Relaxed structures: SnSi7

One point defect at a time was put into SnSi7: Si vacancy (site 2 of 5); Si vacancy (site 3 of 5); Cu interstitial. The perfect cell has 24 atoms. Its lattice was held, and the atoms relaxed.

SnSi7 (Cmm2), relaxed in PBEsol (VASP):
{"group": "Cmm2", "cell": {"a": 3.927, "b": 9.507, "c": 9.779}, "sites": [["Si", "2a", 0, 0, 0.8147], ["Si", "2b", 0, 0.5, 0.3431], ["Si", "2b", 0, 0.5, 0.6806], ["Si", "4e", 0, 0.1823, 0.9798], ["Si", "4e", 0, 0.3197, 0.5113], ["Sn", "2a", 0, 0, 0.1794]]}

A neutral Si vacancy (site 2 of 5) in SnSi7 (Cmm2), 24-atom cell, relaxed in PBEsol (VASP):
23
Lattice="5.8903 -4.7535 0 -5.8903 -4.7535 0 0 0 -9.7791" pbc="T T T"
Si 0.054 -7.782 -9.762
Si -2.018 -3.029 -9.762
Si 1.963 -6.409 -9.484
Si -1.968 -4.825 -8.155
Si 0.005 -0.071 -8.155
Si 1.963 -4.919 -7.662
Si -3.927 -4.809 -6.859
Si -0.128 -4.82 -6.597
Si 4.055 -4.82 -6.597
Si 1.963 -7.878 -5.18
Si 1.963 -1.733 -5.187
Si -2.007 -7.841 -4.962
Si 0.043 -3.087 -4.962
Si 0.027 -6.535 -4.943
Si -1.99 -1.781 -4.943
Si -3.927 -4.812 -3.493
Si 0.645 -4.791 -3.373
Si 3.282 -4.791 -3.373
Sn -1.734 -4.797 -1.948
Sn 5.661 -4.797 -1.948
Sn 1.963 -3.568 -0.175
Si -1.928 -6.585 -0.014
Si -0.035 -1.831 -0.014

A neutral Si vacancy (site 3 of 5) in SnSi7 (Cmm2), 24-atom cell, relaxed in PBEsol (VASP):
{"group": "Cmm2", "cell": {"a": 9.507, "b": 11.781, "c": 9.779}, "sites": [["Si", "2a", 0, 0, 0.186], ["Si", "2b", 0, 0.5, 0.6418], ["Si", "4d", 0.1772, 0.5, 0.4708], ["Si", "4d", 0.1831, 0, 0.0214], ["Si", "4e", 0, 0.1661, 0.6545], ["Si", "4e", 0, 0.1704, 0.317], ["Si", "4e", 0, 0.3468, 0.2019], ["Si", "8f", 0.1787, 0.3341, 0.0298], ["Si", "8f", 0.1816, 0.1655, 0.4841], ["Sn", "2a", 0, 0, 0.8224], ["Sn", "4e", 0, 0.3351, 0.8217]]}

A neutral Cu interstitial in SnSi7 (Cmm2), 24-atom cell, spin-polarized, relaxed in PBEsol (VASP):
25
Lattice="5.8903 -4.7535 0 -5.8903 -4.7535 0 0 0 -9.7791" pbc="T T T"
Si -0.079 -7.915 -9.666
Si -2.03 -6.593 -9.619
Si 1.873 -6.593 -9.619
Si -2.03 -3.113 -9.559
Si 1.873 -3.113 -9.559
Si -0.079 -1.83 -9.259
Si -2.034 -4.872 -8.001
Si 1.877 -4.872 -8.001
Si 5.812 -4.704 -7.888
Si -3.973 -4.794 -6.652
Si -0.079 -4.797 -6.701
Si 3.816 -4.794 -6.652
Si -0.079 -3.068 -5.066
Si -2.042 -7.816 -5.027
Si 1.885 -7.816 -5.027
Si -0.079 -6.497 -5.047
Si -2.042 -1.753 -5.018
Si 1.885 -1.753 -5.018
Si -4.04 -4.785 -3.403
Si -0.079 -4.752 -3.405
Si 3.883 -4.785 -3.403
Sn -2.071 -4.877 -1.805
Sn 1.914 -4.877 -1.805
Sn -0.079 -0.264 -1.769
Cu -0.079 -3.052 -1.474
